Relaxed structures: LuNiSb

Hydrostatic pressure was applied to LuNiSb. The atoms and the lattice relaxed at each pressure.

LuNiSb (F-43m), relaxed in optB86b-vdW (VASP):
{"group": "F-43m", "cell": {"a": 6.226}, "sites": [["Lu", "4a", 0, 0, 0], ["Ni", "4c", 0.25, 0.25, 0.25], ["Sb", "4b", 0, 0, 0.5]]}

LuNiSb (F-43m), at 4 GPa, relaxed in r2SCAN (our DFT code):
{"group": "F-43m", "cell": {"a": 6.152}, "sites": [["Lu", "4a", 0, 0, 0], ["Ni", "4c", 0.25, 0.25, 0.25], ["Sb", "4b", 0, 0, 0.5]]}

LuNiSb (F-43m), at 4 GPa, relaxed in optB86b-vdW (VASP):
{"group": "F-43m", "cell": {"a": 6.152}, "sites": [["Lu", "4a", 0, 0, 0], ["Ni", "4c", 0.25, 0.25, 0.25], ["Sb", "4b", 0, 0, 0.5]]}

LuNiSb (F-43m), at 8 GPa, relaxed in r2SCAN (our DFT code):
{"group": "F-43m", "cell": {"a": 6.09}, "sites": [["Lu", "4a", 0, 0, 0], ["Ni", "4c", 0.25, 0.25, 0.25], ["Sb", "4b", 0, 0, 0.5]]}

LuNiSb (F-43m), at 8 GPa, relaxed in optB86b-vdW (VASP):
{"group": "F-43m", "cell": {"a": 6.088}, "sites": [["Lu", "4a", 0, 0, 0], ["Ni", "4c", 0.25, 0.25, 0.25], ["Sb", "4b", 0, 0, 0.5]]}

LuNiSb (F-43m), at 12 GPa, relaxed in r2SCAN (our DFT code):
{"group": "F-43m", "cell": {"a": 6.035}, "sites": [["Lu", "4a", 0, 0, 0], ["Ni", "4c", 0.25, 0.25, 0.25], ["Sb", "4b", 0, 0, 0.5]]}

LuNiSb (F-43m), at 12 GPa, relaxed in PBEsol (our DFT code):
{"group": "F-43m", "cell": {"a": 5.993}, "sites": [["Lu", "4a", 0, 0, 0], ["Ni", "4c", 0.25, 0.25, 0.25], ["Sb", "4b", 0, 0, 0.5]]}

LuNiSb (F-43m), at 12 GPa, relaxed in optB86b-vdW (VASP):
{"group": "F-43m", "cell": {"a": 6.032}, "sites": [["Lu", "4a", 0, 0, 0], ["Ni", "4c", 0.25, 0.25, 0.25], ["Sb", "4b", 0, 0, 0.5]]}
